Zr6MoW3 (Amm2)

Zr6MoW3 was derived from Nb3Mo2 (I4/mmm) by replacing 75% of the Mo by W in an ordered pattern, then replacing Nb by Zr.

How was it computed?
r2SCAN: meta-GGA DFT, gave the structure
HISS: hybrid DFT, relaxed for itself
PBEsol: plane-wave DFT, relaxed for itself

Computing times, on virtual CPUs of a shared AMD EPYC server
Method | k-points | One run
r2SCAN | 7×7×7 | 2.5 min on 1 CPU
PBEsol | 7×7×7 | 1.7 min on 1 CPU
r2SCAN+D3(BJ) | 7×7×7 | 88 s on 1 CPU
HISS | 7×7×7 | 83 s on 12 CPUs
PBEsol+DMFT (w2dynamics) | 8×8×8 | not given
One run is the wall time to compute the 10-atom cell from scratch, at fixed geometry with those k-points, plus any analysis of its bands, orbitals and charges, which differs between methods. DMFT's k-points and times are for primitive cells, which can have fewer atoms, and one run covers its bands and all the iterations of its loop.

HISS tends to make a metal's bands too wide and its moments too large, so a GGA is often nearer to measurement. HISS is a doubly range-separated hybrid on PBE, with exact exchange only at middle range. The density of states is a broadened average over interpolated bands, and can be 20% or more from the value at the Fermi level itself. A review of the runs doubts the density of states and volume per atom from HISS, as this method may have relaxed the cell to another structure than the given one.

What does the calculation predict?
Property | r2SCAN | HISS | PBEsol
Formation energy (eV/atom) | 0.189 | n/a | 0.147
Volume per atom (Å³) | 19.83 | 20.26 | 19.04
Bulk modulus (GPa) | n/a | n/a | 133
Density of states at E_F (states/eV per atom) | 1.37 | 0.57 | 1.52
Shear modulus (GPa) | n/a | n/a | 28
Debye temperature from elasticity (K) | n/a | n/a | 208

It has no band gap in r2SCAN, and the states at the Fermi level are mainly Zr d and W d. It has none in HISS either. Dynamical mean-field theory (PBEsol+DMFT in w2dynamics; U = 3.2 eV and J = 0.53 eV on Mo d) describes the paramagnet at 600 K. Such results depend on U and J. The paramagnet is a Fermi liquid. It has a mass enhancement of 1.0 and no large unscreened d moment.

What is known of its stability?
At 0 K, r2SCAN finds no imaginary vibration at the zone centre, though the machine-learned potential PET-MAD-S 1.6 finds it unstable, with imaginary vibration at the zone centre (down to 25i cm⁻¹). In r2SCAN it is unstable against its elements.

Where are the atoms?
The crystal is orthorhombic (Amm2). Its primitive cell in fractional coordinates:
a, b, c = 4.791, 4.791, 8.964 Å; α, β, γ = 105.5°, 90°, 90°
Zr 0 0.0002 0.0004
Zr 0.5 0.5 0.0001
Zr 0 0.1863 0.3726
Zr 0.5 0.6855 0.371
Zr 0.5 0.3132 0.6263
Zr 0 0.8135 0.627
W 0 0.3981 0.7961
W 0.5 0.9025 0.8049
W 0.5 0.0981 0.1962
Mo 0 0.6027 0.2053